Orthorhombic LiZn2ScO4 from first principles

LiZn2ScO4 was built from LiZn2GaO4 (I-42m) by replacing Ga by Sc, then rearranging the Li and Zn atoms into a pattern of space group Ama2.

How was it computed?
HSE06: hybrid DFT (VASP), gave the structure
G0W0@HSE06: many-body GW (VASP), at the HSE06 geometry
r2SCAN: meta-GGA DFT (VASP), relaxed for itself

Computing times, on virtual CPUs of a shared Intel Xeon server
Method | k-points | One run
HSE06 (VASP) | 3×3×3 | 13 min on 16 CPUs
r2SCAN (VASP) | 5×5×4 | 3.3 min on 8 CPUs
TASK (VASP) | 5×5×4 | 16 min on 2 CPUs
M05 (VASP) | 3×3×2 | 9.7 min on 16 CPUs
G0W0@HSE06 (VASP) | 2×2×2 | 34 min on 16 CPUs
evGW@r2SCAN (VASP) | 2×2×2 | 23 min on 16 CPUs
One run is the wall time to compute the 16-atom cell from scratch, at fixed geometry with those k-points, plus any analysis of its bands, orbitals and charges, which differs between methods. Semilocal runs correct the energies, forces and stresses of HSE06 (VASP) for a coarse k-mesh, and a single run's time leaves them out.

The G0W0@HSE06 gap is rough, as its basis and k-mesh aren't fully converged. The HSE06 k-mesh is coarse, which can put its gap about 0.05 eV off.

Where are the atoms?
The crystal is orthorhombic, Ama2 (No. 40), with a = 6.532 Å, b = 6.540 Å, c = 9.112 Å. Its sites are Zn 4b (1/4, 0.238, 0.749), 4a (0, 0, 0.995); O 4b (1/4, 0.493, 0.129), 4b (3/4, 0.006, 0.123), 8c (0.001, 0.249, 0.874); Li 4a (0, 0, 0.505); Sc 4b (1/4, 0.249, 1/4). Li has 4 O at 1.99 to 2.02 Å; Sc has 4 O at 1.94 to 2.03 Å; Zn has 4 O at 1.94 to 2.03 Å.

What does the calculation predict?
Method | Band gap (eV) | Formation energy (eV/atom) | Volume per atom (Å³) | Harmonic-mean electron mass (m_e)
HSE06 | 4.23 | −2.252 | 12.16 | n/a
G0W0@HSE06 | 5.04 | n/a | n/a | n/a
r2SCAN | 3.11 | −2.357 | 12.03 | 0.434

In HSE06 the gap is nearly direct in this ordered cell; the valence edge is mainly O p. evGW@r2SCAN tends to overestimate gaps. The self-consistent evGW@r2SCAN in the program VASP gives a band gap of 5.32 eV.

What is known of its stability?
At 0 K, the machine-learned potential MACE-MPA-0 finds no imaginary vibration at the zone centre. In HSE06 another ordering, of space group I-4, lies 19 meV/atom lower.